Ho2Fe17C3 (R-3m)

The starting structure is Materials Project mp-1190608.

VASP relaxed the atoms and the lattice in PBE, with PBE PAW potentials (C, Fe_pv, Ho_3), a 520 eV cutoff, Gaussian smearing of 0.1 eV and 4×4×4 k-points along the computed cell's own vectors. The spins are collinear and spin–orbit coupling is left out, so no moment has an orbital part. An atom's moment is the part within a sphere round it, so the atoms' moments needn't add up to the cell's. In a test, such moments on V to Ni lay typically 0.2 to 0.4 μB from measured ordered moments.

Computing times, on virtual CPUs of a shared Intel Xeon server
Method | k-points | Work | Runs | Total CPU time
PBE (VASP) | 4×4×4 | 1 cell of 22 atoms, relaxed | 2 | 65 min
A total includes any relaxation, mostly from another method's geometry, and further runs for band edges, spin states, other properties or references, whose cells and meshes can differ.

The 4f electrons of Ho are frozen in the core, as in Ho³⁺, so no computed moment includes theirs. By Hund's rules the free ion has 10 μB, from spin and orbit together, and a crystal's field can lower that. The PBE formation energy is against the pure elements, each relaxed by the same method, and has no fitted corrections. In a test on known compounds, such values lay typically 0.05 eV per atom from measured enthalpies, and over 0.18 in one case of ten. It doesn't show whether the crystal is stable against other compounds.

Net spin moment of the 22-atom cell, without the 4f electrons of Ho: PBE gives 34.16 μB
Formation energy: PBE gives −0.089 eV/atom
Volume: PBE gives 12.10 Å³ per atom

In PBE the state given has parallel spins, and no gap or one of under 0.1 eV. Its spins started with sizes of 3 μB on Fe. The crystal was relaxed from a start with parallel spins. No other order was tried, so the true one is left open. The relaxation kept the symmetry of the atoms and their starting spins. Any distortions of under 0.02 Å were then averaged out.

The crystal is trigonal, R-3m (No. 166, hexagonal axes), with a = 8.593 Å, c = 12.492 Å. These and the sites are of the conventional cell, and the computed one has 22 atoms.

Element | Site | Position | Spin moment in PBE, without the 4f electrons of Ho (μB)
C | 9e | 0, 1/2, 0 | −0.13
Fe | 9d | 0, 1/2, 1/2 | 2.44
Fe | 18f | 0, 0.2839, 0 | 1.74
Fe | 18h | 0.5038, 0.0076, 0.1525 | 2.15
Fe | 6c | 0, 0, 0.0956 | 2.61
Ho | 6c | 0, 0, 0.3433 | −0.32